Relaxed structures: Pt5In

In Pt5In, a fraction x of the In atoms was replaced by Sn. Every composition used one cell of 12 atoms with 2 of these sites, and the atoms and the lattice relaxed.

Pt5In (C2/m), relaxed in r2SCAN-L (VASP):
{"group": "C2/m", "cell": {"a": 4.918, "b": 8.638, "c": 4.884, "beta": 109.23}, "sites": [["In", "2d", 0, 0.5, 0.5], ["Pt", "2a", 0, 0, 0], ["Pt", "4g", 0, 0.3306, 0], ["Pt", "4h", 0, 0.165, 0.5]]}

Pt5In (C2/m), relaxed in HSE06 (our DFT code):
{"group": "C2/m", "cell": {"a": 4.864, "b": 8.576, "c": 4.819, "beta": 109.38}, "sites": [["In", "2d", 0, 0.5, 0.5], ["Pt", "2a", 0, 0, 0], ["Pt", "4g", 0, 0.3308, 0], ["Pt", "4h", 0, 0.1649, 0.5]]}

Pt10InSn (C2/m), relaxed in PBEsol (our DFT code):
{"group": "C2/m", "cell": {"a": 9.26, "b": 8.507, "c": 4.863, "beta": 100.59}, "sites": [["In", "2b", 0, 0.5, 0], ["Pt", "4g", 0, 0.1651, 0], ["Pt", "4h", 0, 0.335, 0.5], ["Pt", "4i", 0.2499, 0.5, 0.7499], ["Pt", "8j", 0.2494, 0.1695, 0.7493], ["Sn", "2c", 0, 0, 0.5]]}

Pt10InSn (C2/m), relaxed in r2SCAN-L (VASP):
{"group": "C2/m", "cell": {"a": 9.384, "b": 8.635, "c": 4.927, "beta": 100.72}, "sites": [["In", "2b", 0, 0.5, 0], ["Pt", "4g", 0, 0.1651, 0], ["Pt", "4h", 0, 0.3352, 0.5], ["Pt", "4i", 0.2499, 0.5, 0.7499], ["Pt", "8j", 0.2492, 0.1688, 0.7491], ["Sn", "2c", 0, 0, 0.5]]}

Pt10InSn (C2/m), relaxed in HSE06 (our DFT code):
{"group": "C2/m", "cell": {"a": 9.27, "b": 8.561, "c": 4.87, "beta": 100.82}, "sites": [["In", "2b", 0, 0.5, 0], ["Pt", "4g", 0, 0.1649, 0], ["Pt", "4h", 0, 0.3351, 0.5], ["Pt", "4i", 0.2499, 0, 0.2503], ["Pt", "8j", 0.249, 0.1687, 0.749], ["Sn", "2c", 0, 0, 0.5]]}

Pt5Sn (C2/m), relaxed in PBEsol (our DFT code):
{"group": "C2/m", "cell": {"a": 4.855, "b": 8.544, "c": 4.806, "beta": 108.79}, "sites": [["Pt", "2a", 0, 0, 0], ["Pt", "4g", 0, 0.3313, 0], ["Pt", "4h", 0, 0.1647, 0.5], ["Sn", "2d", 0, 0.5, 0.5]]}

Pt5Sn (C2/m), relaxed in r2SCAN-L (VASP):
{"group": "C2/m", "cell": {"a": 4.921, "b": 8.667, "c": 4.864, "beta": 108.7}, "sites": [["Pt", "2a", 0, 0, 0], ["Pt", "4g", 0, 0.3319, 0], ["Pt", "4h", 0, 0.1646, 0.5], ["Sn", "2d", 0, 0.5, 0.5]]}

Pt5Sn (C2/m), relaxed in HSE06 (our DFT code):
{"group": "C2/m", "cell": {"a": 4.859, "b": 8.591, "c": 4.8, "beta": 108.47}, "sites": [["Pt", "2a", 0, 0, 0], ["Pt", "4g", 0, 0.3323, 0], ["Pt", "4h", 0, 0.1644, 0.5], ["Sn", "2d", 0, 0.5, 0.5]]}
